Relaxed structures: Sc7P3

One point defect at a time was put into Sc7P3: P vacancy; Sc vacancy (site 1 of 3); Sc interstitial. The perfect cell has 40 atoms. Its lattice was held, and the atoms relaxed.

Sc7P3 (P63mc), relaxed in r2SCAN+rVV10:
{"group": "P6_3mc", "cell": {"a": 8.952, "c": 5.651}, "sites": [["P", "6c", 0.1912, 0.3824, 0.2721], ["Sc", "2b", "1/3", "2/3", 0.007], ["Sc", "6c", 0.0711, 0.5355, 0.5644], ["Sc", "6c", 0.1236, 0.2473, 0.8274]]}

A neutral P vacancy in Sc7P3 (P63mc), 40-atom cell, relaxed in r2SCAN:
39
Lattice="8.9675 0 0 -4.4838 7.7661 0 0 0 11.3674" pbc="T T T"
Sc -2.92 6.864 0.894
Sc -0.015 1.972 1.001
Sc 2.769 6.793 1.001
P 6.394 1.486 1.24
P 2.557 1.497 1.308
P 4.466 4.803 1.308
Sc 1.726 4.181 2.501
Sc -1.795 4.309 2.555
Sc -0.146 7.166 2.555
Sc 4.498 2.58 2.77
Sc 7.413 0.898 3.694
Sc 1.76 0.858 3.813
Sc 4.621 5.812 3.813
P 0.012 2.945 4.128
P 1.939 6.284 4.128
Sc 2.718 3.608 5.317
Sc 4.629 0.673 5.353
Sc 6.216 3.421 5.353
Sc -0.07 5.218 5.567
Sc 0.017 1.869 6.598
Sc -2.74 6.759 6.645
Sc 2.873 6.817 6.598
P 2.587 1.479 6.961
P 4.496 4.786 6.961
P 6.42 1.471 7.161
Sc 1.702 4.195 8.149
Sc -1.761 4.133 8.16
Sc 0.024 7.225 8.16
Sc 4.45 2.608 8.498
Sc 1.652 0.973 9.452
Sc 4.468 5.849 9.452
Sc 7.304 0.96 9.597
P -1.921 6.287 9.798
P -0.002 2.991 9.857
P 1.893 6.273 9.857
Sc 4.449 0.554 11.028
Sc 2.703 3.617 11.018
Sc 6.228 3.636 11.028
Sc -0.027 5.193 11.349

A neutral P vacancy in Sc7P3 (P63mc), 40-atom cell, relaxed in PBEsol:
39
Lattice="8.9029 0 0 -4.4514 7.7101 0 0 0 11.0796" pbc="T T T"
Sc -2.912 6.821 0.884
Sc -0.008 1.962 1.015
Sc 2.748 6.736 1.015
P 6.354 1.471 1.172
P 2.545 1.479 1.269
P 4.443 4.767 1.269
Sc 1.76 4.124 2.424
Sc -1.802 4.247 2.472
Sc -0.127 7.147 2.472
Sc 4.479 2.554 2.667
Sc 7.378 0.88 3.623
Sc 1.76 0.872 3.79
Sc 4.576 5.75 3.79
P 0.023 2.924 4.007
P 1.93 6.228 4.007
Sc 4.638 0.654 5.196
Sc 6.204 3.367 5.196
Sc 2.65 3.61 5.163
Sc -0.12 5.209 5.354
Sc 0.008 1.854 6.474
Sc 2.85 6.777 6.474
Sc -2.738 6.721 6.574
P 2.571 1.467 6.732
P 4.466 4.75 6.732
P 6.366 1.465 7.011
Sc -1.782 4.083 7.93
Sc 1.697 4.16 7.925
Sc 0.024 7.212 7.93
Sc 4.395 2.603 8.262
Sc 1.645 0.977 9.253
Sc 4.428 5.797 9.253
Sc 7.256 0.951 9.411
P -1.911 6.243 9.512
P -0.009 2.973 9.588
P 1.872 6.231 9.588
Sc 4.413 0.498 10.739
Sc 2.657 3.606 10.728
Sc 6.226 3.639 10.739
Sc -0.029 5.157 11.046

A neutral P vacancy in Sc7P3 (P63mc), 40-atom cell, relaxed in r2SCAN+rVV10:
39
Lattice="8.9525 0 0 -4.4762 7.7531 0 0 0 11.3021" pbc="T T T"
Sc -2.921 6.855 0.893
Sc -0.015 1.971 1.007
Sc 2.762 6.78 1.007
P 6.385 1.482 1.228
P 2.551 1.496 1.293
P 4.456 4.795 1.293
Sc 1.729 4.17 2.482
Sc -1.79 4.299 2.542
Sc -0.142 7.153 2.542
Sc 4.493 2.575 2.746
Sc 7.406 0.893 3.682
Sc 1.763 0.856 3.806
Sc 4.616 5.798 3.806
P 0.018 2.936 4.1
P 1.942 6.269 4.1
Sc 4.628 0.673 5.317
Sc 6.208 3.408 5.317
Sc 2.706 3.607 5.278
Sc -0.079 5.215 5.521
Sc 0.017 1.866 6.572
Sc -2.735 6.748 6.623
Sc 2.869 6.805 6.572
P 2.584 1.475 6.91
P 4.49 4.778 6.91
P 6.41 1.468 7.122
Sc -1.767 4.124 8.106
Sc 1.693 4.191 8.095
Sc 0.021 7.221 8.106
Sc 4.439 2.606 8.445
Sc 1.651 0.973 9.411
Sc 4.459 5.837 9.411
Sc 7.292 0.959 9.555
P -1.919 6.277 9.734
P -0.006 2.987 9.792
P 1.887 6.265 9.792
Sc 2.692 3.614 10.949
Sc 4.442 0.548 10.963
Sc 6.222 3.632 10.963
Sc -0.028 5.185 11.285

A neutral Sc vacancy (site 1 of 3) in Sc7P3 (P63mc), 40-atom cell, relaxed in r2SCAN:
{"group": "P3m1", "cell": {"a": 8.968, "c": 11.367}, "sites": [["P", "3d", 0.1907, 0.3815, 0.3665], ["P", "3d", 0.1916, 0.3833, 0.8599], ["P", "3d", 0.3841, 0.192, 0.1012], ["P", "3d", 0.3841, 0.1921, 0.6209], ["Sc", "1b", "1/3", "2/3", 0.4969], ["Sc", "1c", "2/3", "1/3", 0.243], ["Sc", "1c", "2/3", "1/3", 0.7539], ["Sc", "3d", 0.0671, 0.5336, 0.7174], ["Sc", "3d", 0.0696, 0.5348, 0.2223], ["Sc", "3d", 0.1201, 0.2403, 0.085], ["Sc", "3d", 0.1236, 0.2472, 0.5882], ["Sc", "3d", 0.2484, 0.1242, 0.3285], ["Sc", "3d", 0.252, 0.126, 0.8437], ["Sc", "3d", 0.5118, 0.0235, 0.9693], ["Sc", "3d", 0.5388, 0.0776, 0.4684]]}

A neutral Sc vacancy (site 1 of 3) in Sc7P3 (P63mc), 40-atom cell, relaxed in PBEsol:
{"group": "P3m1", "cell": {"a": 8.903, "c": 11.08}, "sites": [["P", "3d", 0.191, 0.3819, 0.3646], ["P", "3d", 0.1926, 0.3852, 0.8595], ["P", "3d", 0.3839, 0.1919, 0.1011], ["P", "3d", 0.3842, 0.1921, 0.6191], ["Sc", "1b", "1/3", "2/3", 0.4946], ["Sc", "1c", "2/3", "1/3", 0.2391], ["Sc", "1c", "2/3", "1/3", 0.7535], ["Sc", "3d", 0.0636, 0.5318, 0.7164], ["Sc", "3d", 0.0654, 0.5327, 0.2198], ["Sc", "3d", 0.1204, 0.2409, 0.0882], ["Sc", "3d", 0.1235, 0.247, 0.5906], ["Sc", "3d", 0.2482, 0.1241, 0.3326], ["Sc", "3d", 0.2522, 0.1261, 0.8461], ["Sc", "3d", 0.513, 0.0261, 0.9682], ["Sc", "3d", 0.5364, 0.0728, 0.4673]]}

A neutral Sc vacancy (site 1 of 3) in Sc7P3 (P63mc), 40-atom cell, relaxed in r2SCAN+rVV10:
{"group": "P3m1", "cell": {"a": 8.952, "c": 11.302}, "sites": [["P", "3d", 0.1908, 0.3816, 0.3658], ["P", "3d", 0.1919, 0.3837, 0.8596], ["P", "3d", 0.3841, 0.1921, 0.101], ["P", "3d", 0.3842, 0.1921, 0.6204], ["Sc", "1b", "1/3", "2/3", 0.4965], ["Sc", "1c", "2/3", "1/3", 0.243], ["Sc", "1c", "2/3", "1/3", 0.7546], ["Sc", "3d", 0.0665, 0.5332, 0.7171], ["Sc", "3d", 0.0691, 0.5346, 0.2214], ["Sc", "3d", 0.1202, 0.2404, 0.0863], ["Sc", "3d", 0.1236, 0.2472, 0.5887], ["Sc", "3d", 0.2485, 0.1243, 0.3298], ["Sc", "3d", 0.2519, 0.1259, 0.8443], ["Sc", "3d", 0.512, 0.0241, 0.9689], ["Sc", "3d", 0.5385, 0.0769, 0.4678]]}

A neutral Sc interstitial in Sc7P3 (P63mc), 40-atom cell, relaxed in r2SCAN:
{"group": "P3m1", "cell": {"a": 8.968, "c": 11.367}, "sites": [["P", "3d", 0.1924, 0.3849, 0.8638], ["P", "3d", 0.1927, 0.3854, 0.3544], ["P", "3d", 0.3612, 0.1806, 0.597], ["P", "3d", 0.3815, 0.1907, 0.1159], ["Sc", "1a", 0, 0, 0.5871], ["Sc", "1b", "1/3", "2/3", 0.4754], ["Sc", "1b", "1/3", "2/3", 0.9951], ["Sc", "1c", "2/3", "1/3", 0.2442], ["Sc", "1c", "2/3", "1/3", 0.7341], ["Sc", "3d", 0.0606, 0.5303, 0.7285], ["Sc", "3d", 0.0668, 0.5334, 0.215], ["Sc", "3d", 0.1233, 0.2467, 0.0831], ["Sc", "3d", 0.1671, 0.3341, 0.5932], ["Sc", "3d", 0.2386, 0.1193, 0.8208], ["Sc", "3d", 0.2455, 0.1227, 0.344], ["Sc", "3d", 0.5381, 0.0762, 0.9652], ["Sc", "3d", 0.5391, 0.0782, 0.4626]]}

A neutral Sc interstitial in Sc7P3 (P63mc), 40-atom cell, relaxed in PBEsol:
{"group": "P3m1", "cell": {"a": 8.903, "c": 11.08}, "sites": [["P", "3d", 0.1424, 0.2848, 0.1143], ["P", "3d", 0.1529, 0.3058, 0.5971], ["P", "3d", 0.5254, 0.0508, 0.3525], ["P", "3d", 0.5257, 0.0515, 0.8622], ["Sc", "1a", 0, 0, 0.2425], ["Sc", "1a", 0, 0, 0.7293], ["Sc", "1b", "1/3", "2/3", 0.586], ["Sc", "1c", "2/3", "1/3", 0.4729], ["Sc", "1c", "2/3", "1/3", 0.9945], ["Sc", "3d", 0.0863, 0.5431, 0.0868], ["Sc", "3d", 0.2102, 0.4204, 0.3452], ["Sc", "3d", 0.2139, 0.4278, 0.825], ["Sc", "3d", 0.2578, 0.1289, 0.4618], ["Sc", "3d", 0.2615, 0.1307, 0.9643], ["Sc", "3d", 0.3889, 0.1945, 0.7268], ["Sc", "3d", 0.3955, 0.1978, 0.2144], ["Sc", "3d", 0.5005, 0.0009, 0.5967]]}

A neutral Sc interstitial in Sc7P3 (P63mc), 40-atom cell, relaxed in r2SCAN+rVV10:
{"group": "P3m1", "cell": {"a": 8.952, "c": 11.302}, "sites": [["P", "3d", 0.1925, 0.3851, 0.8635], ["P", "3d", 0.1927, 0.3854, 0.354], ["P", "3d", 0.3613, 0.1806, 0.597], ["P", "3d", 0.3815, 0.1908, 0.1153], ["Sc", "1a", 0, 0, 0.5875], ["Sc", "1b", "1/3", "2/3", 0.4756], ["Sc", "1b", "1/3", "2/3", 0.9954], ["Sc", "1c", "2/3", "1/3", 0.2438], ["Sc", "1c", "2/3", "1/3", 0.7332], ["Sc", "3d", 0.0598, 0.5299, 0.7278], ["Sc", "3d", 0.0661, 0.533, 0.2148], ["Sc", "3d", 0.1234, 0.2468, 0.084], ["Sc", "3d", 0.1668, 0.3337, 0.5941], ["Sc", "3d", 0.2386, 0.1193, 0.822], ["Sc", "3d", 0.2453, 0.1227, 0.3443], ["Sc", "3d", 0.5376, 0.0751, 0.9648], ["Sc", "3d", 0.5388, 0.0777, 0.4622]]}
